Relaxed structures: CdZn4Se5

A uniaxial stress strained CdZn4Se5 along [001]. Positive strain is tensile. The atoms and the rest of the lattice relaxed, so that the only stress is the imposed one.

CdZn4Se5 (I-4m2), relaxed in PBE (VASP):
{"group": "I-4m2", "cell": {"a": 4.112, "c": 29.286}, "sites": [["Cd", "2b", 0, 0, 0.5], ["Se", "2c", 0, 0.5, 0.25], ["Se", "4f", 0, 0.5, 0.0576], ["Se", "4f", 0, 0.5, 0.6537], ["Zn", "4e", 0, 0, 0.1055], ["Zn", "4e", 0, 0, 0.2981]]}

CdZn4Se5 (I-4m2), -1% uniaxial strain along [001], relaxed in PBE (VASP):
{"group": "I-4m2", "cell": {"a": 4.127, "c": 28.993}, "sites": [["Cd", "2b", 0, 0, 0.5], ["Se", "2c", 0, 0.5, 0.25], ["Se", "4f", 0, 0.5, 0.0576], ["Se", "4f", 0, 0.5, 0.6537], ["Zn", "4e", 0, 0, 0.1055], ["Zn", "4e", 0, 0, 0.2982]]}

CdZn4Se5 (I-4m2), -2% uniaxial strain along [001], relaxed in PBE (VASP):
{"group": "I-4m2", "cell": {"a": 4.143, "c": 28.701}, "sites": [["Cd", "2b", 0, 0, 0.5], ["Se", "2c", 0, 0.5, 0.25], ["Se", "4f", 0, 0.5, 0.0577], ["Se", "4f", 0, 0.5, 0.6537], ["Zn", "4e", 0, 0, 0.1055], ["Zn", "4e", 0, 0, 0.2982]]}

CdZn4Se5 (I-4m2), -3% uniaxial strain along [001], relaxed in PBE (VASP):
{"group": "I-4m2", "cell": {"a": 4.16, "c": 28.408}, "sites": [["Cd", "2b", 0, 0, 0.5], ["Se", "2c", 0, 0.5, 0.25], ["Se", "4f", 0, 0.5, 0.0577], ["Se", "4f", 0, 0.5, 0.6537], ["Zn", "4e", 0, 0, 0.1055], ["Zn", "4e", 0, 0, 0.2982]]}

CdZn4Se5 (I-4m2), -3% uniaxial strain along [001], other dimensions held, relaxed in PBE (VASP):
{"group": "I-4m2", "cell": {"a": 4.112, "c": 28.408}, "sites": [["Cd", "2b", 0, 0, 0.5], ["Se", "2c", 0, 0.5, 0.25], ["Se", "4f", 0, 0.5, 0.0578], ["Se", "4f", 0, 0.5, 0.6537], ["Zn", "4e", 0, 0, 0.1055], ["Zn", "4e", 0, 0, 0.2981]]}
